Computed properties of Sn2W2S7Se (Pm)

Sn2W2S7Se was modelled from Sn2Mo2S7Se (Pm; itself made from MoS2 by substitution) by replacing Mo by W.

How was it computed?
VASP relaxed the cell in PBE+D3(BJ), with PBE PAW potentials (S, Se, Sn_d, W_sv), a 450 eV cutoff, Gaussian smearing of 0.1 eV.

Computing times, on virtual CPUs of a shared server
Method | k-points | One run
PBE+D3(BJ) (VASP) | 5×9×3 | 3.8 min on 2 CPUs
r2SCAN+rVV10 (VASP) | 5×9×3 | 5.4 min on 2 CPUs
One run is the wall time to compute the 12-atom cell from scratch, at fixed geometry with those k-points, plus any analysis of its bands, orbitals and charges, which differs between methods.

A machine-learned potential finds that this structure, once disturbed, distorts and gains at least 13 meV per atom. The density of states is a broadened average over interpolated bands, and can be 20% or more from the value at the Fermi level itself. The formation energy's elemental references include the S8 molecule. The k-mesh alone can make changes of about 3% in the density of states, so its trend here is hardly resolved.

Where are the atoms?
The crystal is monoclinic (Pm). Its primitive cell in POSCAR format:
Sn2W2S7Se
1.0
-6.663 0 0.0471
0 3.3893 0
0.0839 0 -10.8252
S Se W Sn
7 1 2 2
Direct
0.1674 0.5 0.3833
0.1536 0.5 0.1056
0.8455 0.5 0.8941
0.5776 0 0.3728
0.4182 0 0.6298
0.556 0 0.0951
0.4426 0 0.9085
0.8379 0.5 0.6051
0.7026 0 0.7614
0.2943 0 0.2412
0.1815 0.5 0.7527
0.8227 0.5 0.2504

What does the calculation predict?
Formation energy (eV/atom): PBE+D3(BJ) gives −0.389
Volume per atom (Å³): PBE+D3(BJ) gives 20.37
Density of states within 0.4 eV of E_F (states/eV per atom): PBE+D3(BJ) gives 0.34

It has no band gap in PBE+D3(BJ), and the states at the Fermi level are mainly W d and S p.